Crystal record: Ti2Mo2C3 (I4/mmm)

Ti2Mo2C3 was derived from Ti2W2C3 (I4/mmm; itself made from Nb4N3 by substitution) by replacing W by Mo.

Method
Our DFT code relaxed the cell in r2SCAN, with our DFT code's soft PAW datasets, plane waves to 500 eV, Gaussian smearing of 0.1 eV. A copy was also relaxed with PBEsol (our DFT code).

Computing times, on virtual CPUs of a shared AMD EPYC server
Method | k-points | One run
r2SCAN (our DFT code) | 12×12×12 | 57 s on 1 CPU
PBEsol (our DFT code) | 12×12×12 | 39 s on 1 CPU
MS-B86bl (VASP) | 12×12×12 | not given
LAK (VASP) | 12×12×12 | not given
HSE06 (our DFT code) | 10×10×10 | 53 s on 8 CPUs
PBEsol+DMFT (w2dynamics) | 12×12×12 | not given
One run is the wall time to compute the 7-atom cell from scratch, at fixed geometry with those k-points, plus any analysis of its bands, orbitals and charges, which differs between methods. DMFT's k-points and times are for primitive cells, which can have fewer atoms, and one run covers its bands and all the iterations of its loop.

The formation energy's elemental references include diamond-cubic C. The resistivity is only the part that phonons cause in a perfect, ordered crystal, by the Boltzmann equation with harmonic phonons and no thermal expansion. In tests, half of 74 compounds measured 1.1 to 2 times r2SCAN's value, or 1.2 to 2.1 times PBEsol's, in part from their defects. A quarter measured more, carbides often several times as much, and a few about a third less than was computed. The mean over directions is the inverse of the mean conductivity, and is near a polycrystal's value.

Properties
Property | Method and value
Formation energy (eV/atom) | r2SCAN gives −0.478, PBEsol gives −0.459
Volume per atom (Å³) | r2SCAN gives 11.50, PBEsol gives 11.25
Resistivity from phonons at 300 K (mean over directions), in μΩ cm | PBEsol gives 35.2
Bulk modulus (GPa) | PBEsol gives 264

It has no band gap in r2SCAN, and the states at the Fermi level are mainly Ti d and Mo d. It has none in HSE06 either. Dynamical mean-field theory (PBEsol+DMFT in w2dynamics; U = 3.2 eV and J = 0.53 eV on Mo d; U = 3.7 eV and J = 0.57 eV on Ti d) describes the paramagnet at 600 K. Such results depend on U and J. The paramagnet is a Fermi liquid. It has a mass enhancement of 1.1 and no large unscreened d moment.

Stability
At 0 K, PBEsol finds no imaginary vibration in a supercell of 448 atoms.

Structure
data_Ti2Mo2C3
_symmetry_space_group_name_H-M 'I4/mmm'
_symmetry_Int_Tables_number 139
_cell_length_a 4.305
_cell_length_b 4.305
_cell_length_c 8.684
_cell_angle_alpha 90
_cell_angle_beta 90
_cell_angle_gamma 90
loop_
_atom_site_label
_atom_site_fract_x
_atom_site_fract_y
_atom_site_fract_z
C1 0 0.5 0.25
C2 0 0 0
Ti1 0 0.5 0
Mo1 0 0 0.231